Relaxed structures: BaCrSb2

A uniaxial stress strained BaCrSb2 along [001]. Positive strain is tensile. The atoms and the rest of the lattice relaxed, so that the only stress is the imposed one.

BaCrSb2 (I4/mmm), -1.5% uniaxial strain along [001], spin-polarized, relaxed in PBE (VASP):
{"group": "I4/mmm", "cell": {"a": 4.435, "c": 24.687}, "sites": [["Ba", "4e", 0, 0, 0.1165], ["Cr", "4d", 0, 0.5, 0.25], ["Sb", "4c", 0, 0.5, 0], ["Sb", "4e", 0, 0, 0.3153]]}

BaCrSb2 (I4/mmm), -0.75% uniaxial strain along [001], spin-polarized, relaxed in PBE (VASP):
{"group": "I4/mmm", "cell": {"a": 4.421, "c": 24.875}, "sites": [["Ba", "4e", 0, 0, 0.1162], ["Cr", "4d", 0, 0.5, 0.25], ["Sb", "4c", 0, 0.5, 0], ["Sb", "4e", 0, 0, 0.3155]]}

BaCrSb2 (I4/mmm), +0.75% uniaxial strain along [001], spin-polarized, relaxed in PBE (VASP):
{"group": "I4/mmm", "cell": {"a": 4.398, "c": 25.251}, "sites": [["Ba", "4e", 0, 0, 0.1158], ["Cr", "4d", 0, 0.5, 0.25], ["Sb", "4c", 0, 0.5, 0], ["Sb", "4e", 0, 0, 0.3155]]}

BaCrSb2 (I4/mmm), +1.5% uniaxial strain along [001], spin-polarized, relaxed in PBE (VASP):
{"group": "I4/mmm", "cell": {"a": 4.388, "c": 25.439}, "sites": [["Ba", "4e", 0, 0, 0.1156], ["Cr", "4d", 0, 0.5, 0.25], ["Sb", "4c", 0, 0.5, 0], ["Sb", "4e", 0, 0, 0.3155]]}

BaCrSb2 (I4/mmm), +1.5% uniaxial strain along [001], other dimensions held, spin-polarized, relaxed in PBE (VASP):
{"group": "I4/mmm", "cell": {"a": 4.409, "c": 25.439}, "sites": [["Ba", "4e", 0, 0, 0.1158], ["Cr", "4d", 0, 0.5, 0.25], ["Sb", "4c", 0, 0.5, 0], ["Sb", "4e", 0, 0, 0.3152]]}
